Relaxed structures: AuAl

Films of AuAl with (001) faces were cut to different thicknesses. Each has the bulk's composition, and bare surfaces. The in-plane lattice was held at the bulk's, and all atoms relaxed.

AuAl (P4/nmm), relaxed in r2SCAN (our DFT code):
{"group": "P4/nmm", "origin": 2, "cell": {"a": 3.568, "c": 5.263}, "sites": [["Al", "2c", 0.25, 0.25, 0.3404], ["Au", "2c", 0.25, 0.25, 0.8286]]}

AuAl (P4/nmm), relaxed in PBEsol (our DFT code):
{"group": "P4/nmm", "origin": 2, "cell": {"a": 3.543, "c": 5.259}, "sites": [["Al", "2c", 0.25, 0.25, 0.3418], ["Au", "2c", 0.25, 0.25, 0.8321]]}

AuAl (P4/nmm), relaxed in WC (GPAW):
{"group": "P4/nmm", "origin": 2, "cell": {"a": 3.563, "c": 5.277}, "sites": [["Al", "2c", 0.25, 0.25, 0.3401], ["Au", "2c", 0.25, 0.25, 0.8295]]}

AuAl (P4/nmm), relaxed in r2SCAN+D4 (our DFT code):
{"group": "P4/nmm", "origin": 2, "cell": {"a": 3.549, "c": 5.253}, "sites": [["Al", "2c", 0.25, 0.25, 0.3416], ["Au", "2c", 0.25, 0.25, 0.8298]]}

The (001) surface of AuAl (P4/nmm), 5.3 Å film, relaxed in r2SCAN (our DFT code):
4
Lattice="3.5683 0 0 0 3.5683 0 0 0 16.4926" pbc="T T F"
Au 1.784 0 6.712
Al 0 1.784 7.161
Al 1.784 0 9.331
Au 0 1.784 9.781

The (001) surface of AuAl (P4/nmm), 5.3 Å film, relaxed in PBEsol (our DFT code):
4
Lattice="3.543 0 0 0 3.543 0 0 0 16.4926" pbc="T T F"
Au 1.771 0 6.694
Al 0 1.771 7.186
Al 1.771 0 9.307
Au 0 1.771 9.799

The (001) surface of AuAl (P4/nmm), 5.3 Å film, relaxed in WC (GPAW):
4
Lattice="3.5626 0 0 0 3.5626 0 0 0 16.4926" pbc="T T F"
Au 1.781 0 6.7
Al 0 1.781 7.168
Al 1.781 0 9.325
Au 0 1.781 9.793

The (001) surface of AuAl (P4/nmm), 5.3 Å film, relaxed in r2SCAN+D4 (our DFT code):
4
Lattice="3.5487 0 0 0 3.5487 0 0 0 16.4926" pbc="T T F"
Au 1.774 0 6.7
Al 0 1.774 7.175
Al 1.774 0 9.318
Au 0 1.774 9.792

The (001) surface of AuAl (P4/nmm), 10.5 Å film, relaxed in r2SCAN (our DFT code):
8
Lattice="3.5683 0 0 0 3.5683 0 0 0 21.7515" pbc="T T F"
Au 1.784 0 6.657
Al 0 1.784 7.25
Al 1.784 0 9.144
Au 0 1.784 9.922
Au 1.784 0 11.829
Al 0 1.784 12.607
Al 1.784 0 14.502
Au 0 1.784 15.094

The (001) surface of AuAl (P4/nmm), 10.5 Å film, relaxed in PBEsol (our DFT code):
8
Lattice="3.543 0 0 0 3.543 0 0 0 21.7515" pbc="T T F"
Au 1.771 0 6.643
Al 0 1.771 7.267
Al 1.771 0 9.135
Au 0 1.771 9.943
Au 1.771 0 11.808
Al 0 1.771 12.617
Al 1.771 0 14.485
Au 0 1.771 15.109

The (001) surface of AuAl (P4/nmm), 10.5 Å film, relaxed in WC (GPAW):
8
Lattice="3.5626 0 0 0 3.5626 0 0 0 21.7515" pbc="T T F"
Au 1.781 0 6.638
Al 0 1.781 7.244
Al 1.781 0 9.142
Au 0 1.781 9.923
Au 1.781 0 11.829
Al 0 1.781 12.61
Al 1.781 0 14.507
Au 0 1.781 15.114

The (001) surface of AuAl (P4/nmm), 10.5 Å film, relaxed in r2SCAN+D4 (our DFT code):
8
Lattice="3.5487 0 0 0 3.5487 0 0 0 21.7515" pbc="T T F"
Au 1.774 0 6.654
Al 0 1.774 7.263
Al 1.774 0 9.138
Au 0 1.774 9.934
Au 1.774 0 11.817
Al 0 1.774 12.613
Al 1.774 0 14.488
Au 0 1.774 15.098

The (001) surface of AuAl (P4/nmm), 15.8 Å film, relaxed in r2SCAN (our DFT code):
12
Lattice="3.5683 0 0 0 3.5683 0 0 0 27.0105" pbc="T T F"
Au 1.784 0 6.633
Al 0 1.784 7.226
Al 1.784 0 9.115
Au 0 1.784 9.925
Au 1.784 0 11.785
Al 0 1.784 12.648
Al 1.784 0 14.362
Au 0 1.784 15.226
Au 1.784 0 17.086
Al 0 1.784 17.895
Al 1.784 0 19.785
Au 0 1.784 20.377

The (001) surface of AuAl (P4/nmm), 15.8 Å film, relaxed in PBEsol (our DFT code):
12
Lattice="3.543 0 0 0 3.543 0 0 0 27.0105" pbc="T T F"
Au 1.771 0 6.622
Al 0 1.771 7.247
Al 1.771 0 9.11
Au 0 1.771 9.948
Au 1.771 0 11.767
Al 0 1.771 12.658
Al 1.771 0 14.352
Au 0 1.771 15.243
Au 1.771 0 17.063
Al 0 1.771 17.901
Al 1.771 0 19.764
Au 0 1.771 20.389

The (001) surface of AuAl (P4/nmm), 15.8 Å film, relaxed in WC (GPAW):
12
Lattice="3.5626 0 0 0 3.5626 0 0 0 27.0105" pbc="T T F"
Au 1.781 0 6.605
Al 0 1.781 7.212
Al 1.781 0 9.104
Au 0 1.781 9.919
Au 1.781 0 11.776
Al 0 1.781 12.645
Al 1.781 0 14.365
Au 0 1.781 15.234
Au 1.781 0 17.092
Al 0 1.781 17.906
Al 1.781 0 19.799
Au 0 1.781 20.406

The (001) surface of AuAl (P4/nmm), 15.8 Å film, relaxed in r2SCAN+D4 (our DFT code):
12
Lattice="3.5487 0 0 0 3.5487 0 0 0 27.0105" pbc="T T F"
Au 1.774 0 6.638
Al 0 1.774 7.249
Al 1.774 0 9.117
Au 0 1.774 9.941
Au 1.774 0 11.781
Al 0 1.774 12.658
Al 1.774 0 14.353
Au 0 1.774 15.23
Au 1.774 0 17.069
Al 0 1.774 17.893
Al 1.774 0 19.761
Au 0 1.774 20.373

The (001) surface of AuAl (P4/nmm), 21.0 Å film, relaxed in r2SCAN (our DFT code):
16
Lattice="3.5683 0 0 0 3.5683 0 0 0 32.2694" pbc="T T F"
Au 1.784 0 6.651
Al 0 1.784 7.247
Al 1.784 0 9.13
Au 0 1.784 9.935
Au 1.784 0 11.792
Al 0 1.784 12.65
Al 1.784 0 14.35
Au 0 1.784 15.233
Au 1.784 0 17.036
Al 0 1.784 17.919
Al 1.784 0 19.619
Au 0 1.784 20.478
Au 1.784 0 22.334
Al 0 1.784 23.139
Al 1.784 0 25.023
Au 0 1.784 25.618

The (001) surface of AuAl (P4/nmm), 21.0 Å film, relaxed in PBEsol (our DFT code):
16
Lattice="3.543 0 0 0 3.543 0 0 0 32.2694" pbc="T T F"
Au 1.771 0 6.639
Al 0 1.771 7.265
Al 1.771 0 9.123
Au 0 1.771 9.959
Au 1.771 0 11.775
Al 0 1.771 12.662
Al 1.771 0 14.343
Au 0 1.771 15.251
Au 1.771 0 17.018
Al 0 1.771 17.927
Al 1.771 0 19.608
Au 0 1.771 20.494
Au 1.771 0 22.311
Al 0 1.771 23.146
Al 1.771 0 25.004
Au 0 1.771 25.631

The (001) surface of AuAl (P4/nmm), 21.0 Å film, relaxed in WC (GPAW):
16
Lattice="3.5626 0 0 0 3.5626 0 0 0 32.2694" pbc="T T F"
Au 1.781 0 6.612
Al 0 1.781 7.221
Al 1.781 0 9.108
Au 0 1.781 9.919
Au 1.781 0 11.774
Al 0 1.781 12.637
Al 1.781 0 14.346
Au 0 1.781 15.233
Au 1.781 0 17.037
Al 0 1.781 17.923
Al 1.781 0 19.632
Au 0 1.781 20.496
Au 1.781 0 22.35
Al 0 1.781 23.162
Al 1.781 0 25.048
Au 0 1.781 25.658

The (001) surface of AuAl (P4/nmm), 21.0 Å film, relaxed in r2SCAN+D4 (our DFT code):
16
Lattice="3.5487 0 0 0 3.5487 0 0 0 32.2694" pbc="T T F"
Au 1.774 0 6.658
Al 0 1.774 7.272
Al 1.774 0 9.135
Au 0 1.774 9.956
Au 1.774 0 11.792
Al 0 1.774 12.665
Al 1.774 0 14.347
Au 0 1.774 15.241
Au 1.774 0 17.028
Al 0 1.774 17.923
Al 1.774 0 19.604
Au 0 1.774 20.477
Au 1.774 0 22.314
Al 0 1.774 23.134
Al 1.774 0 24.997
Au 0 1.774 25.612
